Relaxed structures: TiWO5

In TiWO5, every Ti atom was replaced by Mo, Sn or Hf. Each began in the structure of TiWO5, and the atoms and the lattice relaxed within its symmetry.

TiWO5 (I4mm), unstable to distortion according to a learned potential, relaxed in LDA (VASP):
{"group": "I4mm", "cell": {"a": 5.103, "c": 9.187}, "sites": [["O", "2a", 0, 0, 0.0015], ["O", "8c", 0.2485, 0.2485, 0.2501], ["Ti", "2a", 0, 0, 0.8002], ["W", "2a", 0, 0, 0.1979]]}

TiWO5 (I4mm), unstable to distortion according to a learned potential, relaxed in PBE (CP2K):
{"group": "I4mm", "cell": {"a": 5.154, "c": 9.246}, "sites": [["O", "2a", 0, 0, 0.0033], ["O", "8c", 0.2471, 0.2471, 0.2495], ["Ti", "2a", 0, 0, 0.8], ["W", "2a", 0, 0, 0.1988]]}

MoWO5 (I4mm), unstable to distortion according to a learned potential, relaxed in LDA (VASP):
{"group": "I4mm", "cell": {"a": 5.199, "c": 8.987}, "sites": [["Mo", "2a", 0, 0, 0.7938], ["O", "2a", 0, 0, 0.999], ["O", "8c", 0.2489, 0.2489, 0.2511], ["W", "2a", 0, 0, 0.2027]]}

SnWO5 (I4mm), unstable to distortion according to a learned potential, relaxed in LDA (VASP):
{"group": "I4mm", "cell": {"a": 5.269, "c": 9.255}, "sites": [["O", "2a", 0, 0, 0.0082], ["O", "8c", 0.2415, 0.2415, 0.2491], ["Sn", "2a", 0, 0, 0.7935], ["W", "2a", 0, 0, 0.2017]]}

HfWO5 (I4mm), unstable to distortion according to a learned potential, relaxed in LDA (VASP):
{"group": "I4mm", "cell": {"a": 5.247, "c": 9.604}, "sites": [["Hf", "2a", 0, 0, 0.8037], ["O", "2a", 0, 0, 0.0084], ["O", "8c", 0.2414, 0.2414, 0.2477], ["W", "2a", 0, 0, 0.197]]}

MoWO5 (I4mm), held on the lattice of TiWO5, relaxed in LDA (VASP):
{"group": "I4mm", "cell": {"a": 5.103, "c": 9.187}, "sites": [["Mo", "2a", 0, 0, 0.7986], ["O", "2a", 0, 0, 0.999], ["O", "8c", 0.2491, 0.2491, 0.2511], ["W", "2a", 0, 0, 0.1982]]}

MoWO5 (I4mm), held on the lattice of TiWO5, relaxed in PBE (CP2K):
{"group": "I4mm", "cell": {"a": 5.154, "c": 9.246}, "sites": [["Mo", "2a", 0, 0, 0.7974], ["O", "2a", 0, 0, 0.0005], ["O", "8c", 0.2471, 0.2471, 0.2509], ["W", "2a", 0, 0, 0.1987]]}
